Crystal record: Mg2SnGeN4 (I-4)

This crystal was modelled from Zn2SnGeN4 (I-4) by replacing Zn by Mg.

Structure relaxed by r2SCAN in our DFT code. Relaxed separately: the hybrid HSE06 (our DFT code) and PBEsol (our DFT code).

Computing times, on virtual CPUs of a shared AMD EPYC server
Method | k-points | One run
r2SCAN (our DFT code) | 8×8×8 | 62 s on 1 CPU
PBEsol (our DFT code) | 8×8×8 | 66 s on 1 CPU
r2SCAN (our DFT code, second run) | 8×8×8 | 42 s on 1 CPU
B3LYP (our DFT code) | 4×4×4 | 96 s on 1 CPU
HSE06 (our DFT code) | 4×4×4 | 86 s on 1 CPU
RPA@r2SCAN (VASP) | n/a | not given
One run is the wall time to compute the 8-atom cell from scratch, at fixed geometry with those k-points, plus any analysis of its bands, orbitals and charges, which differs between methods. Semilocal runs correct the energies, forces and stresses of B3LYP (our DFT code) and HSE06 (our DFT code) for a coarse k-mesh, and a single run's time leaves them out. The RPA's time for a cell covers about twenty starts of its program, on the primitive cell and several k-meshes, which count as one run.

The HSE06 k-mesh is coarse, which can put its gap about 0.05 eV off.

The crystal is tetragonal (I-4). Its primitive cell in JSON:
{"lattice_angstrom": [[-2.3749, 2.3749, 4.5428], [2.3749, -2.3749, 4.5428], [2.3749, 2.3749, -4.5428]], "species": ["N", "N", "N", "N", "Mg", "Mg", "Ge", "Sn"], "fractional": [[0.6367, 0.1387, 0.0406], [0.8613, 0.9019, 0.498], [0.0981, 0.5961, 0.9594], [0.4039, 0.3633, 0.502], [0.0, 0.0, 0.0], [0.25, 0.75, 0.5], [0.75, 0.25, 0.5], [0.5, 0.5, 0.0]]}

Mg has 4 N at 2.08 to 2.11 Å; Sn has 4 N at 2.07 Å; Ge has 4 N at 1.88 Å.

Property | r2SCAN | HSE06 | PBEsol
Band gap (eV) | 2.23 | 3.00 | 1.71
Formation energy (eV/atom) | −0.584 | −0.460 | −0.526
Volume per atom (Å³) | 12.81 | 12.75 | 12.85
Mean static permittivity | 9.2 | n/a | 9.9
Bulk modulus (GPa) | n/a | 151 | 141
Harmonic-mean electron mass (m_e) | 0.210 | 0.222 | 0.185

In r2SCAN the gap is direct; the valence edge is mainly N p; the conduction edge is mainly N s and Mg s. Local-orbital LDA in the program CP2K disagrees on the formation energy, giving −0.736 eV/atom.

At 0 K, r2SCAN finds no imaginary vibration at the zone centre. The RPA's numerical error is about 5 meV per atom in a crystal with a clear gap and 15 in one without, or at times three times that, so it doesn't resolve smaller differences. In RPA@r2SCAN (VASP), at the r2SCAN geometry, this crystal's formation energy from the elements is −0.570 eV/atom.